Relaxed structures: Ba2GeTe5

One point defect at a time was put into Ba2GeTe5: Te vacancy (site 2 of 4); Ba vacancy. The perfect cell has 32 atoms. Its lattice was held, and the atoms relaxed.

A neutral Te vacancy (site 2 of 4) in Ba2GeTe5 (Cm), 32-atom cell, relaxed in PBEsol:
31
Lattice="0 11.2123 0 -0.0376 0 -11.6511 -8.7432 -5.6062 5.8457" pbc="T T T"
Te -2.212 2.447 -8.615
Te -2.212 8.766 -8.615
Te -3.202 5.606 -8.21
Ge -1.395 0 -7.997
Ba -8.761 -2.811 -5.795
Ba -4.391 -2.755 -5.751
Ba -8.761 2.811 -5.795
Ba -4.391 2.755 -5.751
Ba -0.077 2.883 -5.723
Ba -0.077 8.33 -5.723
Te -2.34 5.606 -5.581
Te -6.696 0 -5.472
Te -2.069 0 -5.448
Te -6.489 5.606 -5.429
Te -2.344 3.075 -2.796
Te -2.344 8.137 -2.796
Te -6.687 -2.646 -2.679
Te -6.687 2.646 -2.679
Te -3.287 0 -2.409
Ge -6.087 0 -2.264
Ge -1.675 5.606 -2.256
Te -7.435 5.606 -1.971
Ba -4.344 -2.696 0.107
Ba -4.344 2.696 0.107
Te -2.254 0 0.179
Te -2.218 5.606 0.31
Te -6.544 0 0.359
Te -6.606 -3.232 2.908
Te -6.606 3.232 2.908
Te -7.685 0 3.534
Ge -5.904 5.606 3.688

A neutral Ba vacancy in Ba2GeTe5 (Cm), 32-atom cell, relaxed in PBEsol:
31
Lattice="0 11.2123 0 -0.0376 0 -11.6511 -8.7432 -5.6062 5.8457" pbc="T T T"
Te -2.323 2.562 -8.82
Te -2.363 8.631 -8.753
Te -3.019 5.541 -8.192
Ge -1.833 -0.003 -8.093
Ba -0.049 8.402 -5.857
Ba -4.433 -2.691 -5.816
Ba -8.562 2.824 -5.843
Ba -0.252 2.905 -5.833
Te -6.873 -0.214 -5.597
Te -2.157 -0.024 -5.534
Te -6.393 5.623 -5.488
Te -2.382 5.736 -5.53
Te -6.688 -2.375 -2.855
Te -2.28 8.133 -2.87
Te -6.716 2.476 -2.804
Te -2.317 3.067 -2.835
Te -7.832 5.59 -2.555
Te -3.145 0.043 -2.437
Ge -5.966 0.06 -2.163
Ge -1.652 5.595 -2.231
Ba -0.031 2.615 -0.11
Ba -4.431 2.905 -0.014
Te -6.828 5.726 0.008
Ba -4.412 8.329 -0.021
Te -2.35 -0.067 0.214
Te -2.094 5.624 0.322
Te -6.441 -0.017 0.39
Te -6.63 3.209 2.829
Te -6.561 -3.251 2.881
Te -7.655 0.053 3.45
Ge -5.822 5.555 3.642
